Ru3Al5 (C2/m)

This crystal was derived from Ni3Al5 (C2/m; itself made from Al by substitution) by replacing Ni by Ru.

Method
We optimised the atoms and lattice with plane-wave r2SCAN in VASP, keeping the symmetry. For comparison we relaxed it with PBEsol (VASP), the machine-learned potential PET-OMat-S and optPBE-vdW (VASP).

Computing times, on virtual CPUs of a shared Intel Xeon server
Method | k-points | One run
r2SCAN (VASP) | 13×13×13 | 5.5 min on 16 CPUs
PBEsol (VASP) | 13×13×13 | 2.2 min on 12 CPUs
optPBE-vdW (VASP) | 13×13×13 | 3.5 min on 8 CPUs
PET-OMat-S | n/a | under 1 s on 1 CPU
One run is the wall time to compute the 8-atom cell from scratch, at fixed geometry with those k-points, plus any analysis of its bands, orbitals and charges, which differs between methods.

The cell's proportions changed by 42% as it relaxed. optPBE-vdW is a nonlocal van der Waals functional whose exchange was fitted to molecular dimers. The density of states is a broadened average over interpolated bands, and can be 20% or more from the value at the Fermi level itself.

Structure
The crystal is monoclinic (C2/m). Its primitive cell in extended XYZ format, in Å:
8
Lattice="-3.1208 0 0 1.5604 4.4478 0.3696 1.5604 -0.4069 -7.9787" pbc="T T T"
Al -1.56 1.168 -1.9
Al 1.56 3.731 -2.66
Al -1.56 0.31 -4.949
Al 1.56 2.873 -5.709
Al 0 0 0
Ru 0 2.906 -0.818
Ru 0 2.02 -3.805
Ru 0 1.135 -6.791

Stability
At 0 K, PET-OMat-S finds no imaginary vibration in a supercell of 64 atoms.

Properties
Formation energy (eV/atom): r2SCAN gives −0.623, PBEsol gives −0.532, PET-OMat-S gives −0.554, optPBE-vdW gives −0.544
Volume per atom (Å³): r2SCAN gives 13.79, PBEsol gives 13.74, PET-OMat-S gives 14.04, optPBE-vdW gives 14.20
Bulk modulus (GPa): PET-OMat-S gives 167
Density of states at E_F (states/eV per atom): r2SCAN gives 0.41, PBEsol gives 0.49, optPBE-vdW gives 0.47

It has no band gap in r2SCAN, and the states at the Fermi level are mainly Ru d.